Relaxed structures: C5H5BrClN

Hydrostatic pressure was applied to C5H5BrClN. The atoms and the lattice relaxed at each pressure.

C5H5BrClN (Pca21), relaxed in r2SCAN+D3(BJ):
{"group": "Pca2_1", "cell": {"a": 14.12, "b": 4.374, "c": 10.397}, "sites": [["Br", "4a", 0.1237, 0.738, 0.036], ["C", "4a", 0.0656, 0.646, 0.6571], ["C", "4a", 0.1291, 0.4356, 0.6097], ["C", "4a", 0.1307, 0.6089, 0.8637], ["C", "4a", 0.1955, 0.3122, 0.6936], ["C", "4a", 0.1976, 0.4013, 0.8217], ["Cl", "4a", 0.0999, 0.8828, 0.3329], ["H", "4a", 0.0118, 0.8737, 0.813], ["H", "4a", 0.0125, 0.7584, 0.5993], ["H", "4a", 0.1252, 0.3709, 0.5095], ["H", "4a", 0.247, 0.1459, 0.661], ["H", "4a", 0.2498, 0.3089, 0.3861], ["N", "4a", 0.0671, 0.7241, 0.7817]]}

C5H5BrClN (Pca21), relaxed in rVV10:
{"group": "Pca2_1", "cell": {"a": 14.438, "b": 4.283, "c": 10.347}, "sites": [["Br", "4a", 0.1228, 0.7428, 0.0417], ["C", "4a", 0.066, 0.6417, 0.6559], ["C", "4a", 0.1309, 0.6116, 0.8654], ["C", "4a", 0.1309, 0.434, 0.608], ["C", "4a", 0.1978, 0.3158, 0.6925], ["C", "4a", 0.1989, 0.4076, 0.8221], ["Cl", "4a", 0.1026, 0.8849, 0.3328], ["H", "4a", 0.0109, 0.8682, 0.8142], ["H", "4a", 0.0125, 0.7506, 0.5975], ["H", "4a", 0.1276, 0.3668, 0.5066], ["H", "4a", 0.248, 0.3187, 0.3868], ["H", "4a", 0.2497, 0.1515, 0.1594], ["N", "4a", 0.0665, 0.7215, 0.7824]]}

C5H5BrClN (Pca21), relaxed in HSE06+D3(BJ):
{"group": "Pca2_1", "cell": {"a": 14.245, "b": 4.386, "c": 10.333}, "sites": [["Br", "4a", 0.1235, 0.7393, 0.0363], ["C", "4a", 0.0659, 0.6419, 0.6571], ["C", "4a", 0.1296, 0.4358, 0.6093], ["C", "4a", 0.1305, 0.6095, 0.8644], ["C", "4a", 0.1958, 0.3166, 0.6935], ["C", "4a", 0.1974, 0.4058, 0.822], ["Cl", "4a", 0.0998, 0.8948, 0.333], ["H", "4a", 0.0118, 0.8663, 0.813], ["H", "4a", 0.0128, 0.7507, 0.5988], ["H", "4a", 0.1259, 0.3706, 0.5085], ["H", "4a", 0.2476, 0.1533, 0.6609], ["H", "4a", 0.25, 0.316, 0.3866], ["N", "4a", 0.067, 0.7198, 0.7819]]}

C5H5BrClN (Pca21), at 0.5 GPa, relaxed in r2SCAN+D3(BJ):
{"group": "Pca2_1", "cell": {"a": 14.169, "b": 4.22, "c": 10.381}, "sites": [["Br", "4a", 0.1225, 0.7351, 0.0372], ["C", "4a", 0.0668, 0.6463, 0.6571], ["C", "4a", 0.131, 0.6066, 0.8643], ["C", "4a", 0.1316, 0.4344, 0.6091], ["C", "4a", 0.1983, 0.3095, 0.693], ["C", "4a", 0.1994, 0.3985, 0.8217], ["Cl", "4a", 0.1004, 0.8765, 0.3328], ["H", "4a", 0.0109, 0.8735, 0.8139], ["H", "4a", 0.0134, 0.7609, 0.5993], ["H", "4a", 0.1282, 0.3699, 0.5085], ["H", "4a", 0.2478, 0.3047, 0.3859], ["H", "4a", 0.2491, 0.1418, 0.1601], ["N", "4a", 0.0671, 0.7232, 0.7823]]}

C5H5BrClN (Pca21), at 0.5 GPa, relaxed in rVV10:
{"group": "Pca2_1", "cell": {"a": 14.382, "b": 4.181, "c": 10.324}, "sites": [["Br", "4a", 0.1217, 0.7351, 0.043], ["C", "4a", 0.0674, 0.6431, 0.6554], ["C", "4a", 0.1308, 0.6048, 0.8661], ["C", "4a", 0.1331, 0.4321, 0.6072], ["C", "4a", 0.1995, 0.3082, 0.6923], ["C", "4a", 0.1996, 0.3978, 0.8226], ["Cl", "4a", 0.1024, 0.877, 0.3331], ["H", "4a", 0.0107, 0.8686, 0.8146], ["H", "4a", 0.0144, 0.7572, 0.5965], ["H", "4a", 0.1304, 0.3669, 0.5052], ["H", "4a", 0.2476, 0.141, 0.159], ["H", "4a", 0.2477, 0.304, 0.3876], ["N", "4a", 0.0668, 0.7197, 0.7826]]}

C5H5BrClN (Pca21), at 0.5 GPa, relaxed in HSE06+D3(BJ):
{"group": "Pca2_1", "cell": {"a": 14.261, "b": 4.238, "c": 10.309}, "sites": [["Br", "4a", 0.1224, 0.7369, 0.0378], ["C", "4a", 0.0669, 0.643, 0.657], ["C", "4a", 0.1307, 0.6077, 0.865], ["C", "4a", 0.1318, 0.4351, 0.6086], ["C", "4a", 0.1983, 0.314, 0.6929], ["C", "4a", 0.199, 0.4031, 0.8221], ["Cl", "4a", 0.1005, 0.8875, 0.333], ["H", "4a", 0.0111, 0.8674, 0.8139], ["H", "4a", 0.0135, 0.7542, 0.5986], ["H", "4a", 0.1286, 0.3703, 0.5074], ["H", "4a", 0.2481, 0.3117, 0.3866], ["H", "4a", 0.2489, 0.149, 0.16], ["N", "4a", 0.067, 0.7198, 0.7824]]}

C5H5BrClN (Pca21), at 1 GPa, relaxed in r2SCAN+D3(BJ):
{"group": "Pca2_1", "cell": {"a": 14.182, "b": 4.122, "c": 10.339}, "sites": [["Br", "4a", 0.1221, 0.7343, 0.0386], ["C", "4a", 0.0669, 0.6454, 0.6569], ["C", "4a", 0.1311, 0.6051, 0.8648], ["C", "4a", 0.1324, 0.4317, 0.6085], ["C", "4a", 0.1995, 0.3062, 0.6924], ["C", "4a", 0.2003, 0.3962, 0.8217], ["Cl", "4a", 0.1011, 0.8727, 0.3332], ["H", "4a", 0.0102, 0.8735, 0.8147], ["H", "4a", 0.0133, 0.7613, 0.5991], ["H", "4a", 0.1291, 0.366, 0.5074], ["H", "4a", 0.2465, 0.3017, 0.386], ["H", "4a", 0.2475, 0.1367, 0.1592], ["N", "4a", 0.0668, 0.7222, 0.7827]]}

C5H5BrClN (Pca21), at 1 GPa, relaxed in rVV10:
{"group": "Pca2_1", "cell": {"a": 14.384, "b": 4.087, "c": 10.305}, "sites": [["Br", "4a", 0.1213, 0.7337, 0.0439], ["C", "4a", 0.0675, 0.6438, 0.6556], ["C", "4a", 0.1309, 0.6038, 0.8664], ["C", "4a", 0.1338, 0.4316, 0.6068], ["C", "4a", 0.2005, 0.3964, 0.8224], ["C", "4a", 0.2007, 0.3067, 0.6917], ["Cl", "4a", 0.103, 0.8727, 0.3333], ["H", "4a", 0.0099, 0.8691, 0.8154], ["H", "4a", 0.0142, 0.7594, 0.5968], ["H", "4a", 0.1313, 0.3662, 0.5045], ["H", "4a", 0.2459, 0.1381, 0.1581], ["H", "4a", 0.2465, 0.3018, 0.3873], ["N", "4a", 0.0665, 0.7195, 0.7832]]}

C5H5BrClN (Pca21), at 1 GPa, relaxed in HSE06+D3(BJ):
{"group": "Pca2_1", "cell": {"a": 14.235, "b": 4.142, "c": 10.27}, "sites": [["Br", "4a", 0.1222, 0.735, 0.0393], ["C", "4a", 0.0668, 0.6434, 0.657], ["C", "4a", 0.1308, 0.6056, 0.8655], ["C", "4a", 0.1323, 0.4332, 0.6079], ["C", "4a", 0.1992, 0.3102, 0.6921], ["C", "4a", 0.1998, 0.3993, 0.822], ["Cl", "4a", 0.1014, 0.8825, 0.3335], ["H", "4a", 0.0103, 0.8683, 0.815], ["H", "4a", 0.0132, 0.7569, 0.5987], ["H", "4a", 0.1291, 0.3684, 0.5061], ["H", "4a", 0.247, 0.3061, 0.3864], ["H", "4a", 0.2476, 0.1431, 0.1587], ["N", "4a", 0.0667, 0.7194, 0.7831]]}

C5H5BrClN (Pca21), at 1.5 GPa, relaxed in r2SCAN+D3(BJ):
{"group": "Pca2_1", "cell": {"a": 14.184, "b": 4.04, "c": 10.304}, "sites": [["Br", "4a", 0.1212, 0.7317, 0.0397], ["C", "4a", 0.0676, 0.6454, 0.6565], ["C", "4a", 0.131, 0.6026, 0.8653], ["C", "4a", 0.1338, 0.4301, 0.6078], ["C", "4a", 0.2009, 0.3029, 0.6922], ["C", "4a", 0.2009, 0.3927, 0.8221], ["Cl", "4a", 0.1013, 0.869, 0.3335], ["H", "4a", 0.0097, 0.8733, 0.8149], ["H", "4a", 0.0141, 0.7635, 0.5982], ["H", "4a", 0.1308, 0.3645, 0.5063], ["H", "4a", 0.2457, 0.1318, 0.159], ["H", "4a", 0.246, 0.2965, 0.3867], ["N", "4a", 0.0667, 0.7211, 0.7829]]}

C5H5BrClN (Pca21), at 1.5 GPa, relaxed in rVV10:
{"group": "Pca2_1", "cell": {"a": 14.412, "b": 3.998, "c": 10.285}, "sites": [["Br", "4a", 0.1203, 0.7315, 0.0447], ["C", "4a", 0.0683, 0.6435, 0.6553], ["C", "4a", 0.1308, 0.6018, 0.8668], ["C", "4a", 0.1354, 0.4306, 0.6064], ["C", "4a", 0.2013, 0.3945, 0.8227], ["C", "4a", 0.2023, 0.305, 0.6916], ["Cl", "4a", 0.103, 0.8695, 0.3333], ["H", "4a", 0.0093, 0.868, 0.8157], ["H", "4a", 0.015, 0.7605, 0.5962], ["H", "4a", 0.1332, 0.3652, 0.5038], ["H", "4a", 0.2437, 0.1355, 0.1579], ["H", "4a", 0.2457, 0.2989, 0.3878], ["N", "4a", 0.0664, 0.718, 0.7833]]}

C5H5BrClN (Pca21), at 1.5 GPa, relaxed in HSE06+D3(BJ):
{"group": "Pca2_1", "cell": {"a": 14.234, "b": 4.054, "c": 10.237}, "sites": [["Br", "4a", 0.1214, 0.7315, 0.0406], ["C", "4a", 0.0675, 0.644, 0.6567], ["C", "4a", 0.1308, 0.6025, 0.8662], ["C", "4a", 0.1336, 0.4321, 0.6072], ["C", "4a", 0.2005, 0.3951, 0.8222], ["C", "4a", 0.2006, 0.3067, 0.6917], ["Cl", "4a", 0.1017, 0.8782, 0.3336], ["H", "4a", 0.0099, 0.8682, 0.8156], ["H", "4a", 0.0139, 0.76, 0.5982], ["H", "4a", 0.1308, 0.3679, 0.5049], ["H", "4a", 0.2459, 0.1381, 0.158], ["H", "4a", 0.2463, 0.2997, 0.3868], ["N", "4a", 0.0666, 0.7183, 0.7835]]}

C5H5BrClN (Pca21), at 2 GPa, relaxed in r2SCAN+D3(BJ):
{"group": "Pca2_1", "cell": {"a": 14.222, "b": 3.956, "c": 10.278}, "sites": [["Br", "4a", 0.1204, 0.7298, 0.0408], ["C", "4a", 0.068, 0.6447, 0.6563], ["C", "4a", 0.131, 0.6013, 0.8657], ["C", "4a", 0.135, 0.4293, 0.6074], ["C", "4a", 0.2018, 0.3919, 0.8222], ["C", "4a", 0.2024, 0.3022, 0.6919], ["Cl", "4a", 0.1015, 0.8662, 0.3335], ["H", "4a", 0.009, 0.8714, 0.8155], ["H", "4a", 0.0144, 0.7636, 0.5981], ["H", "4a", 0.1323, 0.3634, 0.5055], ["H", "4a", 0.2437, 0.1305, 0.1584], ["H", "4a", 0.245, 0.2954, 0.3869], ["N", "4a", 0.0664, 0.7195, 0.7831]]}

C5H5BrClN (Pca21), at 2 GPa, relaxed in rVV10:
{"group": "Pca2_1", "cell": {"a": 14.337, "b": 3.96, "c": 10.255}, "sites": [["Br", "4a", 0.1208, 0.7308, 0.0453], ["C", "4a", 0.0679, 0.6433, 0.6552], ["C", "4a", 0.1313, 0.6006, 0.867], ["C", "4a", 0.1349, 0.4268, 0.606], ["C", "4a", 0.2019, 0.3909, 0.8225], ["C", "4a", 0.2023, 0.2999, 0.6911], ["Cl", "4a", 0.1032, 0.8647, 0.3339], ["H", "4a", 0.0092, 0.8705, 0.8162], ["H", "4a", 0.0144, 0.7623, 0.5962], ["H", "4a", 0.1322, 0.359, 0.5034], ["H", "4a", 0.2439, 0.1272, 0.1572], ["H", "4a", 0.2448, 0.294, 0.3875], ["N", "4a", 0.0664, 0.7184, 0.7836]]}
